Crystal record: Hf5TaFe4 (P4/mmm)

The starting structure is a calculated one from the Alexandria database (agm006120810).

Structure relaxed by PBEsol in a DFT program. Also run on that structure: the hybrid HSE06. Relaxed separately: the machine-learned potential PET-OMat-S.

Computing times, on virtual CPUs of a shared Intel Xeon server
Method | k-points | One run
PBEsol | 11×11×2 | 2.1 min on 1 CPU
r2SCAN | 11×11×2 | 95 s on 1 CPU
HSE06 | 10×10×2 | 88 s on 8 CPUs
PET-OMat-S | n/a | under 1 s on 1 CPU
PBEsol+DMFT (w2dynamics) | 12×12×2 | not given
One run is the wall time to compute the 10-atom cell from scratch, at fixed geometry with those k-points, plus any analysis of its bands, orbitals and charges, which differs between methods. DMFT's k-points and times are for primitive cells, which can have fewer atoms, and one run covers its bands and all the iterations of its loop.

The properties listed below are for a state with no moment on Fe. HSE06 tends to make a metal's bands too wide and its moments too large, so a GGA is often nearer to measurement. The density of states is a broadened average over interpolated bands, and can be 20% or more from the value at the Fermi level itself.

data_Hf5TaFe4
_symmetry_space_group_name_H-M 'P4/mmm'
_symmetry_Int_Tables_number 123
_cell_length_a 3.108
_cell_length_b 3.108
_cell_length_c 16.337
_cell_angle_alpha 90
_cell_angle_beta 90
_cell_angle_gamma 90
loop_
_atom_site_label
_atom_site_fract_x
_atom_site_fract_y
_atom_site_fract_z
Fe1 0.5 0.5 0.0946
Fe2 0.5 0.5 0.2836
Hf1 0 0 0
Hf2 0 0 0.1894
Hf3 0 0 0.3787
Ta1 0.5 0.5 0.5

Property | Method and value
Formation energy (eV/atom) | PBEsol gives −0.243, PET-OMat-S gives −0.238
Volume per atom (Å³) | PBEsol gives 15.78, PET-OMat-S gives 16.35
Bulk modulus (GPa) | PBEsol gives 178, PET-OMat-S gives 162
Density of states at E_F (states/eV per atom) | PBEsol gives 0.58, HSE06 gives 0.31
Shear modulus (GPa) | PBEsol gives 78, PET-OMat-S gives 71
Debye temperature from elasticity (K) | PBEsol gives 317, PET-OMat-S gives 305

It has no band gap in PBEsol, and the states at the Fermi level are mainly Fe d and Hf d. It has none in HSE06 either. r2SCAN in a DFT program disagrees on the formation energy, giving −0.060 eV/atom. Dynamical mean-field theory (PBEsol+DMFT in w2dynamics; U = 6.6 eV and J = 0.82 eV on Fe d) describes the paramagnet at 600 K. Such results depend on U and J. The paramagnet is a Fermi liquid. It has a mass enhancement of 1.2 and no large unscreened d moment.

At 0 K, PBEsol finds no imaginary vibration at the zone centre.